Relaxed structures: Zr8CuNiGa2

In Zr8CuNiGa2, every Cu atom was replaced by Co, Ru, Pd or Pt. Each began in the structure of Zr8CuNiGa2, and the atoms and the lattice relaxed within its symmetry.

Zr8CoNiGa2 (P422), relaxed in PBEsol:
{"group": "P422", "cell": {"a": 6.539, "c": 5.262}, "sites": [["Co", "1a", 0, 0, 0], ["Ga", "1c", 0.5, 0.5, 0], ["Ga", "1d", 0.5, 0.5, 0.5], ["Ni", "1b", 0, 0, 0.5], ["Zr", "8p", 0.1504, 0.33, 0.7514]]}

Zr8CoNiGa2 (P422), relaxed in HSE06:
{"group": "P422", "cell": {"a": 6.554, "c": 5.417}, "sites": [["Co", "1a", 0, 0, 0], ["Ga", "1c", 0.5, 0.5, 0], ["Ga", "1d", 0.5, 0.5, 0.5], ["Ni", "1b", 0, 0, 0.5], ["Zr", "8p", 0.151, 0.3279, 0.7526]]}

Zr8NiRuGa2 (P422), relaxed in PBEsol:
{"group": "P422", "cell": {"a": 6.547, "c": 5.374}, "sites": [["Ga", "1c", 0.5, 0.5, 0], ["Ga", "1d", 0.5, 0.5, 0.5], ["Ni", "1b", 0, 0, 0.5], ["Ru", "1a", 0, 0, 0], ["Zr", "8p", 0.1529, 0.3309, 0.7452]]}

Zr8NiRuGa2 (P422), relaxed in HSE06:
{"group": "P422", "cell": {"a": 6.581, "c": 5.489}, "sites": [["Ga", "1c", 0.5, 0.5, 0], ["Ga", "1d", 0.5, 0.5, 0.5], ["Ni", "1b", 0, 0, 0.5], ["Ru", "1a", 0, 0, 0], ["Zr", "8p", 0.1536, 0.3281, 0.7459]]}

Zr8NiPdGa2 (P422), relaxed in PBEsol:
{"group": "P422", "cell": {"a": 6.614, "c": 5.275}, "sites": [["Ga", "1c", 0.5, 0.5, 0], ["Ga", "1d", 0.5, 0.5, 0.5], ["Ni", "1b", 0, 0, 0.5], ["Pd", "1a", 0, 0, 0], ["Zr", "8p", 0.1536, 0.3382, 0.7423]]}

Zr8NiPdGa2 (P422), relaxed in HSE06:
{"group": "P422", "cell": {"a": 6.664, "c": 5.357}, "sites": [["Ga", "1c", 0.5, 0.5, 0], ["Ga", "1d", 0.5, 0.5, 0.5], ["Ni", "1b", 0, 0, 0.5], ["Pd", "1a", 0, 0, 0], ["Zr", "8p", 0.1548, 0.3386, 0.7414]]}

Zr8NiPtGa2 (P422), relaxed in PBEsol:
{"group": "P422", "cell": {"a": 6.62, "c": 5.276}, "sites": [["Ga", "1c", 0.5, 0.5, 0], ["Ga", "1d", 0.5, 0.5, 0.5], ["Ni", "1b", 0, 0, 0.5], ["Pt", "1a", 0, 0, 0], ["Zr", "8p", 0.1534, 0.3377, 0.7432]]}

Zr8NiPtGa2 (P422), relaxed in HSE06:
{"group": "P422", "cell": {"a": 6.659, "c": 5.372}, "sites": [["Ga", "1c", 0.5, 0.5, 0], ["Ga", "1d", 0.5, 0.5, 0.5], ["Ni", "1b", 0, 0, 0.5], ["Pt", "1a", 0, 0, 0], ["Zr", "8p", 0.1542, 0.3372, 0.7435]]}
